Relaxed structures: YRhAu2

One point defect at a time was put into YRhAu2: Rh-on-Au antisite; Ar interstitial; B interstitial. The perfect cell has 32 atoms. Its lattice was held, and the atoms relaxed.

A neutral Rh-on-Au antisite in YRhAu2 (P4/mmm), 32-atom cell, relaxed in r2SCAN:
{"group": "Fmmm", "cell": {"a": 8.696, "b": 16.318, "c": 16.318}, "sites": [["Au", "4a", 0, 0, 0], ["Au", "8c", 0, 0.25, 0.25], ["Au", "8h", 0, 0.2494, 0], ["Au", "8i", 0, 0, 0.2486], ["Au", "16m", 0, 0.1244, 0.1252], ["Au", "16m", 0, 0.1248, 0.3769], ["Rh", "4b", 0, 0, 0.5], ["Rh", "16k", 0.25, 0.1246, 0.25], ["Rh", "16o", 0.2494, 0.1263, 0], ["Y", "16j", 0.25, 0.25, 0.1256], ["Y", "16n", 0.243, 0, 0.3788]]}

A neutral Rh-on-Au antisite in YRhAu2 (P4/mmm), 32-atom cell, relaxed in PBEsol:
{"group": "Fmmm", "cell": {"a": 8.608, "b": 16.172, "c": 16.172}, "sites": [["Au", "4b", 0, 0, 0.5], ["Au", "8c", 0, 0.25, 0.25], ["Au", "8h", 0, 0.2495, 0.5], ["Au", "8i", 0, 0, 0.2513], ["Au", "16m", 0, 0.1244, 0.3748], ["Au", "16m", 0, 0.1248, 0.1233], ["Rh", "4a", 0, 0, 0], ["Rh", "16k", 0.25, 0.1246, 0.25], ["Rh", "16o", 0.2496, 0.1262, 0.5], ["Y", "16j", 0.25, 0.25, 0.1255], ["Y", "16n", 0.2433, 0, 0.1214]]}

A neutral Ar interstitial in YRhAu2 (P4/mmm), 32-atom cell, relaxed in r2SCAN:
33
Lattice="0 0 8.6961 8.1592 0 4.348 0 8.1592 -4.348" pbc="T T T"
Au 2.024 7.886 -2.321
Y 0.037 4.043 -0.195
Rh 2.025 6.16 -0.197
Y 4.092 8.148 -0.173
Rh 2.033 2.063 0.821
Au 2.026 7.794 1.95
Au 4.369 2.054 2.025
Au 6.096 4.201 1.989
Au 2.025 4.399 2.025
Au 4.171 6.125 1.989
Au 8.046 6.147 1.988
Au 6.117 8.076 1.988
Ar 2.026 2.055 4.184
Rh 6.08 2.055 4.16
Y 4.092 4.121 4.172
Rh 2.026 6.11 4.16
Rh 6.105 6.135 4.165
Y 8.117 8.147 4.177
Au 4.433 2.055 6.3
Au 6.115 4.193 6.336
Au 2.025 4.463 6.3
Au 4.164 6.145 6.336
Au 8.039 6.123 6.337
Au 6.093 8.069 6.337
Au 7.857 2.054 6.375
Rh 2.018 2.048 7.212
Y 0.038 0.068 8.5
Y 4.013 0.067 8.502
Rh 6.13 2.055 8.499
Y 4.015 4.044 8.503
Y 8.118 4.122 8.523
Rh 6.105 6.135 8.513
Au 7.764 2.055 10.646

A neutral Ar interstitial in YRhAu2 (P4/mmm), 32-atom cell, relaxed in PBEsol:
33
Lattice="0 0 8.6081 8.0861 0 4.3041 0 8.0861 -4.3041" pbc="T T T"
Au 2.006 7.821 -2.294
Y 0.039 4.004 -0.194
Rh 2.007 6.095 -0.195
Y 4.046 8.085 -0.171
Rh 2.016 2.045 0.811
Au 2.007 7.724 1.927
Au 4.325 2.036 2.008
Au 6.041 4.163 1.969
Au 2.006 4.355 2.008
Au 4.133 6.07 1.969
Au 7.975 6.093 1.968
Au 6.063 8.005 1.968
Rh 6.034 2.037 4.119
Y 4.046 4.076 4.13
Rh 2.008 6.063 4.119
Rh 6.05 6.08 4.123
Y 8.054 8.083 4.137
Ar 2.008 2.038 4.152
Au 4.393 2.037 6.234
Au 2.007 4.423 6.234
Au 7.792 2.035 6.314
Au 6.061 4.155 6.272
Au 4.125 6.09 6.272
Au 7.967 6.067 6.273
Au 6.037 7.997 6.273
Rh 1.999 2.028 7.128
Y 0.04 0.069 8.413
Y 3.974 0.069 8.414
Rh 6.066 2.036 8.413
Y 3.976 4.006 8.417
Y 8.055 4.075 8.437
Rh 6.051 6.08 8.427
Au 7.695 2.037 10.535

A neutral B interstitial in YRhAu2 (P4/mmm), 32-atom cell, relaxed in r2SCAN:
{"group": "I4/mmm", "cell": {"a": 11.539, "c": 8.696}, "sites": [["Au", "8h", 0.1244, 0.1244, 0.5], ["Au", "8h", 0.1351, 0.1351, 0], ["Au", "16l", 0.1221, 0.375, 0.5], ["B", "2a", 0, 0, 0], ["Rh", "4d", 0, 0.5, 0.25], ["Rh", "4e", 0, 0, 0.2415], ["Rh", "8f", 0.25, 0.25, 0.25], ["Y", "16n", 0, 0.2522, 0.25]]}

A neutral B interstitial in YRhAu2 (P4/mmm), 32-atom cell, relaxed in PBEsol:
{"group": "I4/mmm", "cell": {"a": 11.435, "c": 8.608}, "sites": [["Au", "8h", 0.1246, 0.1246, 0], ["Au", "8h", 0.135, 0.135, 0.5], ["Au", "16l", 0.1221, 0.375, 0], ["B", "2b", 0, 0, 0.5], ["Rh", "4d", 0, 0.5, 0.25], ["Rh", "4e", 0, 0, 0.2557], ["Rh", "8f", 0.25, 0.25, 0.25], ["Y", "16n", 0, 0.2521, 0.2501]]}
